Trigonal Pb4GeSe3Te2 from first principles

Pb4GeSe3Te2 was modelled from Pb4SnSe3Te2 (R3m; itself made from Pb4SnSe5 by substitution) by replacing Sn by Ge.

Structure relaxed by HSE06 in our DFT code. Relaxed separately: r2SCAN (our DFT code) and the machine-learned potential PET-OMat-S.

Computing times, on virtual CPUs of a shared AMD EPYC server
Method | k-points | One run
HSE06 (our DFT code) | 3×3×3 | 84 s on 2 CPUs
r2SCAN (our DFT code) | 7×7×7 | 4.2 min on 2 CPUs
TASK (VASP) | 7×7×7 | not given
DD-r2SCANH (our DFT code) | 4×4×4 | 3 min on 4 CPUs
PET-OMat-S | n/a | under 1 s on 1 CPU
One run is the wall time to compute the 10-atom cell from scratch, at fixed geometry with those k-points, plus any analysis of its bands, orbitals and charges, which differs between methods. One run of DD-r2SCANH (our DFT code) leaves out the run for its permittivity. Semilocal runs correct the energies, forces and stresses of HSE06 (our DFT code) for a coarse k-mesh, and a single run's time leaves them out.

A machine-learned potential finds that this structure, once disturbed, distorts and gains at least 11 meV per atom. Spin-orbit coupling is left out of the properties listed below, though the crystal holds Pb and Te. The HSE06 k-mesh is coarse, which can put its gap about 0.1 eV off. A review of the runs doubts the band gap from HSE06 (our DFT code), r2SCAN (our DFT code), DD-r2SCANH (our DFT code) and TASK (VASP), as the cell's symmetry or starting geometry may have kept it from a lower structure.

Property | Method and value
Band gap (eV) | HSE06 gives 0.61, r2SCAN gives 0.46
Formation energy (eV/atom) | HSE06 gives −0.426, r2SCAN gives −0.468, PET-OMat-S gives −0.404
Volume per atom (Å³) | HSE06 gives 29.77, r2SCAN gives 29.98, PET-OMat-S gives 30.69
Harmonic-mean electron mass (m_e) | r2SCAN gives 0.191

In HSE06 the gap is direct. The tight-binding model GFN1-xTB disagrees on the volume per atom, giving 26.95 Å³. PBEsol in our DFT code disagrees on the band gap, giving 0.16 eV.

The polar vibrations of monochalcogenides of Ge, Sn or Pb are sensitive to the pseudopotential, the basis and, with a narrow gap or none, the k-mesh. Under one functional, two programs can differ on them by tens of cm⁻¹, and even on whether the cell is stable, so a difference between methods needn't come from the functional. At 0 K, HSE06 finds it unstable, with imaginary vibration at the zone centre (down to 83i cm⁻¹).

data_Pb4GeSe3Te2
_symmetry_space_group_name_H-M 'R3m'
_symmetry_Int_Tables_number 160
_cell_length_a 4.375
_cell_length_b 4.375
_cell_length_c 53.884
_cell_angle_alpha 90
_cell_angle_beta 90
_cell_angle_gamma 120
loop_
_atom_site_label
_atom_site_fract_x
_atom_site_fract_y
_atom_site_fract_z
Se1 0 0 0.3049
Se2 0 0 0.9054
Se3 0 0 0.6925
Ge1 0 0 0.9983
Te1 0 0 0.5025
Te2 0 0 0.0955
Pb1 0 0 0.3915
Pb2 0 0 0.7987
Pb3 0 0 0.2058
Pb4 0 0 0.6048